Relaxed structures: Pd3S

In Pd3S, one Pd atom in 24 (10-fold site) was replaced by Mo or Cd. All runs used one cell of 32 atoms, in which the atoms and the lattice relaxed.

Pd3S (Cmcm), relaxed in HSE03:
{"group": "Cmcm", "cell": {"a": 7.361, "b": 5.336, "c": 6.396}, "sites": [["Pd", "4a", 0, 0, 0], ["Pd", "8g", 0.1945, 0.3521, 0.75], ["S", "4c", 0, 0.3047, 0.25]]}

Mo substituting for Pd (10-fold site) in Pd3S (Cmcm), 1 in 24, relaxed in r2SCAN:
{"group": "C2/m", "cell": {"a": 10.751, "b": 14.927, "c": 8.248, "beta": 130.57}, "sites": [["Mo", "2a", 0, 0, 0], ["Pd", "2b", 0, 0.5, 0], ["Pd", "4e", 0.25, 0.25, 0], ["Pd", "4h", 0, 0.2521, 0.5], ["Pd", "4i", 0.2424, 0, 0.4907], ["Pd", "8j", 0.0392, 0.1516, 0.2282], ["Pd", "8j", 0.0469, 0.3487, 0.2508], ["Pd", "8j", 0.2036, 0.099, 0.7502], ["Pd", "8j", 0.2165, 0.4054, 0.7695], ["S", "4i", 0.0262, 0.5, 0.7453], ["S", "4i", 0.0379, 0, 0.7488], ["S", "8j", 0.2202, 0.2509, 0.253]]}

Mo substituting for Pd (10-fold site) in Pd3S (Cmcm), 1 in 24, relaxed in PBEsol:
{"group": "C2/m", "cell": {"a": 10.748, "b": 14.881, "c": 8.076, "beta": 131.7}, "sites": [["Mo", "2a", 0, 0, 0], ["Pd", "2b", 0, 0.5, 0], ["Pd", "4e", 0.25, 0.25, 0], ["Pd", "4h", 0, 0.2516, 0.5], ["Pd", "4i", 0.2414, 0, 0.4884], ["Pd", "8j", 0.0398, 0.1512, 0.2313], ["Pd", "8j", 0.047, 0.3494, 0.2516], ["Pd", "8j", 0.204, 0.0994, 0.7492], ["Pd", "8j", 0.2142, 0.4043, 0.766], ["S", "4i", 0.0284, 0.5, 0.7445], ["S", "4i", 0.0422, 0, 0.7505], ["S", "8j", 0.2171, 0.2513, 0.2527]]}

Mo substituting for Pd (10-fold site) in Pd3S (Cmcm), 1 in 24, relaxed in HSE06:
{"group": "C2/m", "cell": {"a": 10.712, "b": 14.936, "c": 8.213, "beta": 130.59}, "sites": [["Mo", "2a", 0, 0, 0], ["Pd", "2b", 0, 0.5, 0], ["Pd", "4e", 0.25, 0.25, 0], ["Pd", "4h", 0, 0.2473, 0.5], ["Pd", "4i", 0.2499, 0, 0.4913], ["Pd", "8j", 0.0512, 0.4005, 0.7508], ["Pd", "8j", 0.0568, 0.0938, 0.7705], ["Pd", "8j", 0.1814, 0.1512, 0.2223], ["Pd", "8j", 0.2011, 0.3489, 0.2536], ["S", "4i", 0.2127, 0.5, 0.7501], ["S", "4i", 0.2212, 0, 0.7461], ["S", "8j", 0.0304, 0.2506, 0.2514]]}

Mo substituting for Pd (10-fold site) in Pd3S (Cmcm), 1 in 24, relaxed in HSE03:
{"group": "C2/m", "cell": {"a": 10.717, "b": 14.933, "c": 8.229, "beta": 130.53}, "sites": [["Mo", "2a", 0, 0, 0], ["Pd", "2b", 0, 0.5, 0], ["Pd", "4e", 0.25, 0.25, 0], ["Pd", "4h", 0, 0.2473, 0.5], ["Pd", "4i", 0.2495, 0, 0.4913], ["Pd", "8j", 0.0507, 0.4007, 0.7504], ["Pd", "8j", 0.0566, 0.0939, 0.7706], ["Pd", "8j", 0.1822, 0.1514, 0.223], ["Pd", "8j", 0.201, 0.3488, 0.2529], ["S", "4i", 0.2129, 0.5, 0.7498], ["S", "4i", 0.2213, 0, 0.7463], ["S", "8j", 0.0303, 0.2507, 0.2515]]}

Cd substituting for Pd (10-fold site) in Pd3S (Cmcm), 1 in 24, relaxed in r2SCAN:
{"group": "C2/m", "cell": {"a": 10.768, "b": 14.635, "c": 8.365, "beta": 128.97}, "sites": [["Cd", "2a", 0, 0, 0], ["Pd", "2b", 0, 0.5, 0], ["Pd", "4e", 0.25, 0.25, 0], ["Pd", "4h", 0, 0.2512, 0.5], ["Pd", "4i", 0.245, 0.5, 0.488], ["Pd", "8j", 0.0412, 0.4006, 0.7466], ["Pd", "8j", 0.0433, 0.0963, 0.7433], ["Pd", "8j", 0.2014, 0.1485, 0.2467], ["Pd", "8j", 0.2043, 0.3454, 0.2497], ["S", "4i", 0.1921, 0.5, 0.7161], ["S", "4i", 0.2247, 0, 0.7596], ["S", "8j", 0.0275, 0.248, 0.2465]]}

Cd substituting for Pd (10-fold site) in Pd3S (Cmcm), 1 in 24, relaxed in PBEsol:
{"group": "C2/m", "cell": {"a": 10.752, "b": 14.55, "c": 8.209, "beta": 130.04}, "sites": [["Cd", "2a", 0, 0, 0], ["Pd", "2b", 0, 0.5, 0], ["Pd", "4e", 0.25, 0.25, 0], ["Pd", "4h", 0, 0.2517, 0.5], ["Pd", "4i", 0.2456, 0.5, 0.4883], ["Pd", "8j", 0.0422, 0.4004, 0.7491], ["Pd", "8j", 0.0436, 0.097, 0.7444], ["Pd", "8j", 0.2022, 0.1484, 0.2466], ["Pd", "8j", 0.2049, 0.3457, 0.2505], ["S", "4i", 0.1884, 0.5, 0.7129], ["S", "4i", 0.2222, 0, 0.7599], ["S", "8j", 0.0307, 0.248, 0.2475]]}

Cd substituting for Pd (10-fold site) in Pd3S (Cmcm), 1 in 24, relaxed in HSE06:
{"group": "C2/m", "cell": {"a": 10.734, "b": 14.609, "c": 8.358, "beta": 128.93}, "sites": [["Cd", "2a", 0, 0, 0], ["Pd", "2b", 0, 0.5, 0], ["Pd", "4e", 0.25, 0.25, 0], ["Pd", "4h", 0, 0.2502, 0.5], ["Pd", "4i", 0.2446, 0.5, 0.4862], ["Pd", "8j", 0.0431, 0.4005, 0.7428], ["Pd", "8j", 0.0469, 0.0966, 0.7437], ["Pd", "8j", 0.1985, 0.148, 0.2479], ["Pd", "8j", 0.199, 0.3455, 0.2468], ["S", "4i", 0.1945, 0.5, 0.7151], ["S", "4i", 0.2266, 0, 0.76], ["S", "8j", 0.0251, 0.2481, 0.2462]]}

Cd substituting for Pd (10-fold site) in Pd3S (Cmcm), 1 in 24, relaxed in HSE03:
{"group": "C2/m", "cell": {"a": 10.738, "b": 14.612, "c": 8.373, "beta": 128.87}, "sites": [["Cd", "2a", 0, 0, 0], ["Pd", "2b", 0, 0.5, 0], ["Pd", "4e", 0.25, 0.25, 0], ["Pd", "4h", 0, 0.2503, 0.5], ["Pd", "4i", 0.2447, 0.5, 0.4863], ["Pd", "8j", 0.0431, 0.4006, 0.7432], ["Pd", "8j", 0.0469, 0.0965, 0.7438], ["Pd", "8j", 0.1986, 0.1481, 0.2479], ["Pd", "8j", 0.1993, 0.3454, 0.2469], ["S", "4i", 0.1943, 0.5, 0.7147], ["S", "4i", 0.2268, 0, 0.76], ["S", "8j", 0.025, 0.2481, 0.2463]]}
